Relaxed structures: CoS

In CoS, one Co atom in 18 was replaced by Fe, Ni or Bi. All runs used one cell of 36 atoms, in which the atoms and the lattice relaxed.

CoS (P-3m1), relaxed in r2SCAN:
{"group": "P-3m1", "cell": {"a": 3.298, "c": 5.232}, "sites": [["Co", "1a", 0, 0, 0], ["Co", "1b", 0, 0, 0.5], ["S", "2d", "1/3", "2/3", 0.7499]]}

CoS (started in P-3m1), relaxed in PBEsol:
{"group": "P6_3/mmc", "cell": {"a": 3.303, "c": 5.033}, "sites": [["Co", "2a", 0, 0, 0], ["S", "2c", "1/3", "2/3", 0.25]]}

Fe substituting for Co in CoS (P-3m1), 1 in 18, relaxed in r2SCAN:
{"group": "R-3m", "cell": {"a": 9.911, "c": 15.631}, "sites": [["Co", "3b", 0, 0, 0.5], ["Co", "6c", 0, 0, 0.1672], ["Co", "6c", 0, 0, 0.3325], ["Co", "18f", 0, 0.3362, 0], ["Co", "18g", 0, 0.334, 0.5], ["Fe", "3a", 0, 0, 0], ["S", "18h", 0.1108, 0.5554, 0.5846], ["S", "18h", 0.1109, 0.2217, 0.2496], ["S", "18h", 0.1111, 0.2221, 0.5829]]}

Fe substituting for Co in CoS (P-3m1), 1 in 18, relaxed in PBEsol:
{"group": "R-3m", "cell": {"a": 9.907, "c": 15.086}, "sites": [["Co", "3b", 0, 0, 0.5], ["Co", "6c", 0, 0, 0.1669], ["Co", "6c", 0, 0, 0.3323], ["Co", "18f", 0, 0.3367, 0], ["Co", "18g", 0, 0.3349, 0.5], ["Fe", "3a", 0, 0, 0], ["S", "18h", 0.1109, 0.2218, 0.2492], ["S", "18h", 0.111, 0.2221, 0.583], ["S", "18h", 0.111, 0.2221, 0.9182]]}

Ni substituting for Co in CoS (P-3m1), 1 in 18, relaxed in r2SCAN:
{"group": "R-3m", "cell": {"a": 9.914, "c": 15.696}, "sites": [["Co", "3b", 0, 0, 0.5], ["Co", "6c", 0, 0, 0.163], ["Co", "6c", 0, 0, 0.3324], ["Co", "18f", 0, 0.3314, 0], ["Co", "18g", 0, 0.3357, 0.5], ["Ni", "3a", 0, 0, 0], ["S", "18h", 0.1084, 0.5542, 0.5821], ["S", "18h", 0.1107, 0.2214, 0.2495], ["S", "18h", 0.111, 0.222, 0.5838]]}

Ni substituting for Co in CoS (P-3m1), 1 in 18, relaxed in PBEsol:
{"group": "R-3m", "cell": {"a": 9.925, "c": 15.111}, "sites": [["Co", "3b", 0, 0, 0.5], ["Co", "6c", 0, 0, 0.1646], ["Co", "6c", 0, 0, 0.3334], ["Co", "18f", 0, 0.3303, 0], ["Co", "18g", 0, 0.3335, 0.5], ["Ni", "3a", 0, 0, 0], ["S", "18h", 0.1088, 0.5544, 0.5812], ["S", "18h", 0.1109, 0.2218, 0.2502], ["S", "18h", 0.1111, 0.2222, 0.5836]]}

Bi substituting for Co in CoS (P-3m1), 1 in 18, spin-polarized, relaxed in r2SCAN:
{"group": "R-3m", "cell": {"a": 10.609, "c": 15.938}, "sites": [["Bi", "3a", 0, 0, 0], ["Co", "3b", 0, 0, 0.5], ["Co", "6c", 0, 0, 0.186], ["Co", "6c", 0, 0, 0.3441], ["Co", "18f", 0, 0.3348, 0], ["Co", "18g", 0, 0.3252, 0.5], ["S", "18h", 0.0999, 0.55, 0.57], ["S", "18h", 0.1071, 0.5536, 0.9192], ["S", "18h", 0.1082, 0.5541, 0.2516]]}

Bi substituting for Co in CoS (P-3m1), 1 in 18, spin-polarized, relaxed in PBEsol:
{"group": "R-3m", "cell": {"a": 10.058, "c": 15.56}, "sites": [["Bi", "3a", 0, 0, 0], ["Co", "3b", 0, 0, 0.5], ["Co", "6c", 0, 0, 0.1803], ["Co", "6c", 0, 0, 0.3378], ["Co", "18f", 0, 0.3432, 0], ["Co", "18g", 0, 0.3232, 0.5], ["S", "18h", 0.0934, 0.5467, 0.5708], ["S", "18h", 0.1081, 0.554, 0.9181], ["S", "18h", 0.1099, 0.2197, 0.5845]]}
